Relaxed structures: NiSi

One point defect at a time was put into NiSi: Ni vacancy; Si-on-Ni antisite. The perfect cell has 32 atoms. Its lattice was held, and the atoms relaxed.

A neutral Ni vacancy in NiSi (Pnma), 32-atom cell, relaxed in PBE:
31
Lattice="-5.1858 0 -5.6176 5.1858 0 -5.6176 5.1858 -6.7139 0" pbc="T T T"
Ni -0.028 -0.793 -10.171
Ni 2.544 -4.191 -9.482
Si 0.914 -2.518 -8.907
Si 6.237 -5.875 -8.787
Si 4.237 -4.184 -7.967
Si -0.949 -0.852 -7.967
Ni 2.637 -5.875 -7.352
Ni 2.622 -2.424 -7.361
Ni 5.189 -5.875 -6.684
Ni 0.045 -2.514 -6.681
Ni 5.231 -2.522 -6.681
Si 6.849 -4.324 -6.128
Si 1.68 -4.153 -6.096
Si -3.506 -0.883 -6.096
Si 1.663 -0.711 -6.128
Si 8.691 -5.875 -5.228
Si -1.643 -2.536 -5.152
Si 3.543 -2.5 -5.152
Si 3.49 -5.875 -5.128
Ni -0.028 -4.242 -4.553
Ni 5.142 -4.219 -4.557
Ni -0.044 -0.816 -4.557
Ni 2.552 -4.176 -3.877
Ni -2.634 -0.859 -3.877
Ni 2.544 -0.845 -3.865
Si 6.115 -5.875 -3.252
Si 0.914 -2.518 -3.289
Si 4.225 -4.236 -2.304
Si -0.961 -0.8 -2.304
Ni 2.622 -2.611 -1.743
Ni 5.26 -5.875 -1.061

A neutral Si-on-Ni antisite in NiSi (Pnma), 32-atom cell, relaxed in PBE:
32
Lattice="-5.1858 0 -5.6176 5.1858 0 -5.6176 5.1858 -6.7139 0" pbc="T T T"
Ni -0.053 -0.883 -10.206
Ni 2.541 -4.177 -9.459
Si 5.996 -5.875 -8.987
Si 0.957 -2.497 -8.897
Si 4.258 -4.203 -7.959
Si -0.928 -0.833 -7.959
Ni 2.621 -5.875 -7.38
Si 7.814 -5.875 -7.374
Ni 2.648 -2.536 -7.368
Ni 5.264 -5.875 -6.713
Ni 5.232 -2.551 -6.664
Ni 0.046 -2.484 -6.664
Si 1.654 -4.204 -6.099
Si -3.531 -0.832 -6.099
Si 6.873 -4.124 -6.017
Si 1.688 -0.911 -6.017
Si 3.527 -5.875 -5.21
Si 3.502 -2.551 -5.15
Si -1.684 -2.485 -5.15
Si 8.74 -5.875 -5.009
Ni -0.053 -4.152 -4.589
Ni 5.133 -4.212 -4.563
Ni -0.053 -0.824 -4.563
Ni 2.56 -4.254 -3.85
Ni -2.626 -0.781 -3.85
Ni 2.541 -0.858 -3.842
Si 6.093 -5.875 -3.26
Si 0.957 -2.538 -3.279
Si 4.327 -4.1 -2.378
Si -0.859 -0.936 -2.378
Ni 2.648 -2.5 -1.751
Ni 5.138 -5.875 -1.078
